Relaxed structures: Ge5Si9

Biaxial strain was applied to Ge5Si9 in the (001) plane. Positive strain is tensile. Indices refer to the conventional cell of the ordered crystal (C2). On the cubic axes of the simpler crystal in which Si and Ge aren't told apart, (001) is of the type {210}. The atoms and the rest of the lattice relaxed, so that the only stress is the imposed one.

Ge5Si9 (C2), relaxed in r2SCAN (VASP):
{"group": "C2", "cell": {"a": 12.342, "b": 5.52, "c": 8.727, "beta": 98.13}, "sites": [["Ge", "2b", 0, 0.2494, 0.5], ["Ge", "4c", 0.0722, 0.75, 0.2152], ["Ge", "4c", 0.1435, 0.2504, 0.9271], ["Si", "2a", 0, 0.4995, 0], ["Si", "4c", 0.0733, 0.9949, 0.7128], ["Si", "4c", 0.1455, 0.499, 0.4304], ["Si", "4c", 0.2144, 0.7499, 0.6411], ["Si", "4c", 0.2151, 0.0063, 0.1462]]}

Ge5Si9 (C2), -0.8% biaxial strain in the (001) plane, relaxed in PBE (GPAW):
{"group": "C2", "cell": {"a": 12.36, "b": 5.527, "c": 8.852, "beta": 98.19}, "sites": [["Ge", "2b", 0, 0.2488, 0.5], ["Ge", "4c", 0.0724, 0.7494, 0.2153], ["Ge", "4c", 0.1436, 0.2498, 0.9268], ["Si", "2a", 0, 0.4999, 0], ["Si", "4c", 0.0735, 0.9945, 0.7125], ["Si", "4c", 0.1459, 0.4995, 0.4307], ["Si", "4c", 0.2144, 0.7494, 0.6407], ["Si", "4c", 0.2152, 0.008, 0.1467]]}

Ge5Si9 (C2), -0.8% biaxial strain in the (001) plane, relaxed in r2SCAN (VASP):
{"group": "C2", "cell": {"a": 12.244, "b": 5.476, "c": 8.769, "beta": 98.19}, "sites": [["Ge", "2b", 0, 0.2489, 0.5], ["Ge", "4c", 0.0722, 0.7494, 0.2151], ["Ge", "4c", 0.1435, 0.2498, 0.9271], ["Si", "2a", 0, 0.5, 0], ["Si", "4c", 0.0733, 0.9954, 0.7128], ["Si", "4c", 0.1455, 0.4996, 0.4304], ["Si", "4c", 0.2144, 0.7494, 0.6411], ["Si", "4c", 0.2151, 0.0069, 0.1462]]}

Ge5Si9 (C2), +0.8% biaxial strain in the (001) plane, relaxed in PBE (GPAW):
{"group": "C2", "cell": {"a": 12.559, "b": 5.616, "c": 8.768, "beta": 98.06}, "sites": [["Ge", "2b", 0, 0.2498, 0.5], ["Ge", "4c", 0.0723, 0.7506, 0.2154], ["Ge", "4c", 0.1436, 0.251, 0.9268], ["Si", "2a", 0, 0.499, 0], ["Si", "4c", 0.0736, 0.9936, 0.7125], ["Si", "4c", 0.1459, 0.4984, 0.4307], ["Si", "4c", 0.2144, 0.7503, 0.6407], ["Si", "4c", 0.2152, 0.0068, 0.1468]]}

Ge5Si9 (C2), +0.8% biaxial strain in the (001) plane, relaxed in r2SCAN (VASP):
{"group": "C2", "cell": {"a": 12.441, "b": 5.564, "c": 8.687, "beta": 98.07}, "sites": [["Ge", "2b", 0, 0.2499, 0.5], ["Ge", "4c", 0.0722, 0.7506, 0.2152], ["Ge", "4c", 0.1435, 0.2509, 0.9271], ["Si", "2a", 0, 0.4991, 0], ["Si", "4c", 0.0733, 0.9945, 0.7128], ["Si", "4c", 0.1455, 0.4985, 0.4304], ["Si", "4c", 0.2144, 0.7503, 0.6411], ["Si", "4c", 0.2151, 0.0057, 0.1462]]}

Ge5Si9 (C2), +1.6% biaxial strain in the (001) plane, relaxed in PBE (GPAW):
{"group": "C2", "cell": {"a": 12.659, "b": 5.661, "c": 8.728, "beta": 97.98}, "sites": [["Ge", "2b", 0, 0.2502, 0.5], ["Ge", "4c", 0.0723, 0.751, 0.2154], ["Ge", "4c", 0.1436, 0.2514, 0.9268], ["Si", "2a", 0, 0.4986, 0], ["Si", "4c", 0.0736, 0.9932, 0.7124], ["Si", "4c", 0.1459, 0.4979, 0.4307], ["Si", "4c", 0.2144, 0.7507, 0.6407], ["Si", "4c", 0.2152, 0.0063, 0.1468]]}

Ge5Si9 (C2), +1.6% biaxial strain in the (001) plane, relaxed in r2SCAN (VASP):
{"group": "C2", "cell": {"a": 12.54, "b": 5.608, "c": 8.647, "beta": 97.99}, "sites": [["Ge", "2b", 0, 0.2503, 0.5], ["Ge", "4c", 0.0722, 0.751, 0.2152], ["Ge", "4c", 0.1435, 0.2514, 0.9272], ["Si", "2a", 0, 0.4987, 0], ["Si", "4c", 0.0733, 0.9941, 0.7127], ["Si", "4c", 0.1455, 0.4981, 0.4304], ["Si", "4c", 0.2144, 0.7507, 0.6411], ["Si", "4c", 0.2151, 0.0052, 0.1463]]}

Ge5Si9 (C2), +1.6% biaxial strain in the (001) plane, other dimensions held, relaxed in PBE (GPAW):
{"group": "C2", "cell": {"a": 12.659, "b": 5.661, "c": 8.812, "beta": 98.26}, "sites": [["Ge", "2b", 0, 0.25, 0.5], ["Ge", "4c", 0.0723, 0.7508, 0.2155], ["Ge", "4c", 0.1436, 0.2512, 0.9269], ["Si", "2a", 0, 0.4988, 0], ["Si", "4c", 0.0736, 0.9934, 0.7125], ["Si", "4c", 0.1459, 0.4982, 0.4308], ["Si", "4c", 0.2144, 0.7505, 0.6407], ["Si", "4c", 0.2152, 0.0065, 0.1468]]}

Ge5Si9 (C2), +1.6% biaxial strain in the (001) plane, other dimensions held, relaxed in r2SCAN (VASP):
{"group": "C2", "cell": {"a": 12.54, "b": 5.608, "c": 8.73, "beta": 98.26}, "sites": [["Ge", "2b", 0, 0.2501, 0.5], ["Ge", "4c", 0.0722, 0.7508, 0.2152], ["Ge", "4c", 0.1435, 0.2512, 0.9272], ["Si", "2a", 0, 0.499, 0], ["Si", "4c", 0.0733, 0.9943, 0.7128], ["Si", "4c", 0.1455, 0.4983, 0.4305], ["Si", "4c", 0.2144, 0.7505, 0.6411], ["Si", "4c", 0.2151, 0.0054, 0.1463]]}
